Gd4Ir6RhGe6 (Im-3m)

The starting structure is that of Sc4Rh7Ge6 (Im-3m), with Sc replaced by Gd, and the Rh on one of its sites replaced by Ir.

Method
VASP relaxed the atoms and the lattice in PBE+U, with PBE PAW potentials (Ge_d, Rh_pv, Gd, Ir), a 520 eV cutoff, Gaussian smearing of 0.1 eV, U = 6 eV on Gd f and 5×5×5 k-points along the computed cell's own vectors. The spins are collinear and spin–orbit coupling is left out, so no moment has an orbital part. An atom's moment is the part within a sphere round it, so the atoms' moments needn't add up to the cell's. In a test, a search of spin orders like the one below ended with antiparallel spins for three in four known antiferromagnets, and with parallel ones for seven in eight ferromagnets.

Computing times, on virtual CPUs of a shared Intel Xeon server
Method | k-points | Work | Runs | Total CPU time
PBE+U (VASP) | 5×5×5 | 1 cell of 17 atoms, relaxed | 4 | 6.9 h
A total includes any relaxation, mostly from another method's geometry, and further runs for band edges, spin states, other properties or references, whose cells and meshes can differ.

The PBE+U formation energy is against the pure elements, each relaxed by the same method, and has no fitted corrections. In a test on known compounds, such values lay typically 0.05 eV per atom from measured enthalpies, and over 0.18 in one case of ten. It doesn't show whether the crystal is stable against other compounds.

Structure
The crystal is cubic (Im-3m). Its 17-atom cell in JSON:
{"lattice_angstrom": [[-4.2386, 4.2386, 4.2386], [4.2386, -4.2386, 4.2386], [4.2386, 4.2386, -4.2386]], "species": ["Ge", "Ge", "Ge", "Ge", "Ge", "Ge", "Rh", "Gd", "Gd", "Gd", "Gd", "Ir", "Ir", "Ir", "Ir", "Ir", "Ir"], "fractional": [[0.3212, 0.3212, 0.0], [0.0, 0.3212, 0.3212], [0.0, 0.6788, 0.6788], [0.6788, 0.0, 0.6788], [0.3212, 0.0, 0.3212], [0.6788, 0.6788, 0.0], [0.0, 0.0, 0.0], [0.5, 0.5, 0.5], [0.0, 0.0, 0.5], [0.5, 0.0, 0.0], [0.0, 0.5, 0.0], [0.75, 0.25, 0.5], [0.5, 0.25, 0.75], [0.5, 0.75, 0.25], [0.25, 0.5, 0.75], [0.75, 0.5, 0.25], [0.25, 0.75, 0.5]]}

Spin moments in μB, in the same order of atoms:
PBE+U: −0.01 −0.01 −0.01 −0.01 −0.01 −0.01 0.02 6.88 6.88 6.88 6.88 −0.01 −0.01 −0.01 −0.01 −0.01 −0.01

Results
Property | Method and value
Net spin moment of the 17-atom cell | PBE+U gives 28.55 μB
Formation energy | PBE+U gives −0.812 eV/atom
Volume | PBE+U gives 17.92 Å³ per atom

In PBE+U the state given has parallel spins, and no gap or one of under 0.1 eV. Its spins started with sizes of 7 μB on Gd. The crystal was first relaxed from a start with parallel spins, and two other patterns of signs were then tried at that geometry. The first state is the one given. The nearest other had antiparallel spins that don't cancel, with a net moment of 14.26 μB for this cell, and lay within 1 meV per atom of Gd of it, above or below. So small a difference leaves the true order open. The relaxation kept the symmetry of the atoms and their starting spins. Any distortions of under 0.02 Å were then averaged out.